Relaxed structures: TiMoSeTe3

One point defect at a time was put into TiMoSeTe3: Ti vacancy; Mo-on-Ti antisite; Se vacancy. The perfect cell has 24 atoms. Its lattice was held, and the atoms relaxed.

A neutral Ti vacancy in TiMoSeTe3 (P3m1), 24-atom cell, spin-polarized, relaxed in rev-vdW-DF2 (VASP):
{"group": "P3m1", "cell": {"a": 7.148, "c": 13.5}, "sites": [["Mo", "1a", 0, 0, 0.2424], ["Mo", "3d", 0.0004, 0.5002, 0.2427], ["Se", "1a", 0, 0, 0.883], ["Se", "3d", 0.0014, 0.5007, 0.8718], ["Te", "1a", 0, 0, 0.6304], ["Te", "1b", "1/3", "2/3", 0.1092], ["Te", "1b", "1/3", "2/3", 0.3763], ["Te", "3d", 0.3323, 0.1662, 0.3755], ["Te", "3d", 0.3334, 0.1667, 0.1093], ["Te", "3d", 0.52, 0.04, 0.6243], ["Ti", "3d", 0.3342, 0.1671, 0.7745]]}

A neutral Mo-on-Ti antisite in TiMoSeTe3 (P3m1), 24-atom cell, spin-polarized, relaxed in rev-vdW-DF2 (VASP):
{"group": "P3m1", "cell": {"a": 7.148, "c": 13.5}, "sites": [["Mo", "1a", 0, 0, 0.7595], ["Mo", "1c", "2/3", "1/3", 0.2454], ["Mo", "3d", 0.1666, 0.3333, 0.2453], ["Se", "1c", "2/3", "1/3", 0.8772], ["Se", "3d", 0.1649, 0.3297, 0.8755], ["Te", "1a", 0, 0, 0.1118], ["Te", "1a", 0, 0, 0.3785], ["Te", "1c", "2/3", "1/3", 0.6241], ["Te", "3d", 0.0001, 0.5001, 0.3785], ["Te", "3d", 0.0001, 0.5001, 0.112], ["Te", "3d", 0.1664, 0.3328, 0.6243], ["Ti", "3d", 0.5004, 0.0008, 0.7655]]}

A neutral Se vacancy in TiMoSeTe3 (P3m1), 24-atom cell, relaxed in rev-vdW-DF2 (VASP) (doubtful):
{"group": "P3m1", "cell": {"a": 7.148, "c": 13.5}, "sites": [["Mo", "1c", "2/3", "1/3", 0.242], ["Mo", "3d", 0.1673, 0.3345, 0.2428], ["Se", "3d", 0.1615, 0.3231, 0.879], ["Te", "1a", 0, 0, 0.1105], ["Te", "1a", 0, 0, 0.3749], ["Te", "1c", "2/3", "1/3", 0.6907], ["Te", "3d", 0.1652, 0.3304, 0.6146], ["Te", "3d", 0.5, 0.0001, 0.1093], ["Te", "3d", 0.5009, 0.0018, 0.3759], ["Ti", "1a", 0, 0, 0.761], ["Ti", "3d", 0.0656, 0.5328, 0.7605]]}
